Orthorhombic CrCo2 from first principles

CrCo2 was derived from CrRh2 (P63/mmc) by replacing Rh by Au, then replacing Au by Co.

Method
Structure relaxed by r2SCAN in our DFT code. Relaxed separately: the hybrid HSE06 (our DFT code) and PBEsol (our DFT code).

Computing times, on virtual CPUs of a shared AMD EPYC server
Method | k-points | One run
r2SCAN (our DFT code) | 10×10×9 | 76 s on 1 CPU
PBEsol (our DFT code) | 10×10×9 | 45 s on 1 CPU
r2SCAN (our DFT code, second run) | 10×10×9 | 65 s on 1 CPU
HSE06 (our DFT code) | 8×8×7 | 58 s on 4 CPUs
RPA@PBEsol (VASP) | n/a | not given
PBEsol+DMFT (w2dynamics) | 16×16×16 | not given
One run is the wall time to compute the 6-atom cell from scratch, at fixed geometry with those k-points, plus any analysis of its bands, orbitals and charges, which differs between methods. The RPA's time for a cell covers about twenty starts of its program, on the primitive cell and several k-meshes, which count as one run. DMFT's k-points and times are for primitive cells, which can have fewer atoms, and one run covers its bands and all the iterations of its loop.

To within 0.02 Å, the relaxed crystal has the higher symmetry I4/mmm. In a test of crystals so near a higher symmetry, about one in twenty had stopped over 1 meV per atom short of its minimum. The properties listed below are for a state with no moment on Co or Cr. HSE06 tends to make a metal's bands too wide and its moments too large, so a GGA is often nearer to measurement. The density of states is a broadened average over interpolated bands, and can be 20% or more from the value at the Fermi level itself.

Structure
Orthorhombic, Fmmm (No. 69), with a = 3.473 Å, b = 3.478 Å, c = 10.297 Å
Cr 4b (0, 0, 1/2)
Co 8i (0, 0, 0.1661)

Properties
Property | Method and value
Formation energy (eV/atom) | r2SCAN gives 0.367, HSE06 gives 1.086, PBEsol gives 0.055
Volume per atom (Å³) | r2SCAN gives 10.36, HSE06 gives 10.20, PBEsol gives 10.28
Bulk modulus (GPa) | PBEsol gives 286
Density of states within 0.4 eV of E_F (states/eV per atom) | r2SCAN gives 1.35, HSE06 gives 0.65, PBEsol gives 1.48
Shear modulus (GPa) | PBEsol gives 137
Debye temperature from elasticity (K) | PBEsol gives 592

It has no band gap in r2SCAN, and the states at the Fermi level are mainly Co d and Cr d. It has none in HSE06 either. The machine-learned potential PET-OMat-S has no result, as it relaxes the parent to another structure. Dynamical mean-field theory (PBEsol+DMFT in w2dynamics; U = 7.3 eV and J = 0.88 eV on Co d; U = 4.5 eV and J = 0.7 eV on Cr d) describes the paramagnet at 600 K. Such results depend on U and J. The paramagnet is a Fermi liquid. It has a mass enhancement of 1.6 and no large unscreened d moment.

Stability
At 0 K, r2SCAN finds no imaginary vibration at the zone centre. In r2SCAN it is unstable against its elements. The RPA's numerical error is about 5 meV per atom in a crystal with a clear gap and 15 in one without (40 in a magnetic metal), or at times three times that, so it doesn't resolve smaller differences. Its formation energies count from magnetic elements whose own energies can be 0.1 to 0.2 eV per atom off. In RPA@PBEsol (VASP), at the r2SCAN geometry and so with some strain energy, this crystal's formation energy from the elements is 0.163 eV/atom.